Computed properties of Sc5BiSe4 (Immm)

The starting structure is a calculated one from the Alexandria database (agm006133132).

Our DFT code relaxed the cell in r2SCAN, with our DFT code's soft PAW datasets, plane waves to 500 eV, Gaussian smearing of 0.1 eV. That geometry also served for the hybrid HSE06 (our DFT code). A copy was also relaxed with PBEsol (our DFT code) and the machine-learned potential SevenNet-0.

Computing times, on virtual CPUs of a shared AMD EPYC server
Method | k-points | One run
r2SCAN (our DFT code) | 8×8×8 | 2.3 min on 1 CPU
r2SCAN (VASP) | 8×8×8 | not given
PBEsol (our DFT code) | 8×8×8 | 74 s on 1 CPU
r2SCAN+SOC (our DFT code) | 8×8×8 | 1.7 min on 4 CPUs
HSE06 (our DFT code) | 8×8×8 | 62 s on 16 CPUs
HSEsol (our DFT code) | 8×8×8 | 56 s on 16 CPUs
SevenNet-0 | n/a | under 1 s on 1 CPU
One run is the wall time to compute the 10-atom cell from scratch, at fixed geometry with those k-points, plus any analysis of its bands, orbitals and charges, which differs between methods.

HSE06 tends to make a metal's bands too wide and its moments too large, so a GGA is often nearer to measurement. The density of states is a broadened average over interpolated bands, and can be 20% or more from the value at the Fermi level itself.

The crystal is orthorhombic (Immm). Its primitive cell in POSCAR format:
Sc5BiSe4
1.0
-3.9426 0 0
0 5.6002 0
1.9713 -2.8001 -9.8398
Sc Se Bi
5 4 1
Direct
0 0.5 0
0.3892 0.8892 0.7785
0.6108 0.1108 0.2215
0.1992 0.6992 0.3985
0.8008 0.3008 0.6015
0.7954 0.7954 0.5909
0.2046 0.2046 0.4091
0.6011 0.6011 0.2022
0.3989 0.3989 0.7978
0 0 0

At 0 K, PBEsol finds no imaginary vibration at the zone centre, though SevenNet-0 finds a vibration that is very soft or unstable.

Property | Method and value
Formation energy (eV/atom) | r2SCAN gives −1.593, PBEsol gives −1.456, SevenNet-0 gives −1.447
Volume per atom (Å³) | r2SCAN gives 21.73, PBEsol gives 20.94, SevenNet-0 gives 22.12
Bulk modulus (GPa) | PBEsol gives 83, SevenNet-0 gives 75
Density of states at E_F (states/eV per atom) | r2SCAN gives 0.56, HSE06 gives 0.46, PBEsol gives 0.55
Shear modulus (GPa) | PBEsol gives 41, SevenNet-0 gives 22
Debye temperature from elasticity (K) | PBEsol gives 317, SevenNet-0 gives 236
Highest phonon at Γ (cm⁻¹) | PBEsol gives 291, SevenNet-0 gives 242

It has no band gap in r2SCAN, and the states at the Fermi level are mainly Sc d. It has none in HSE06 or HSEsol either.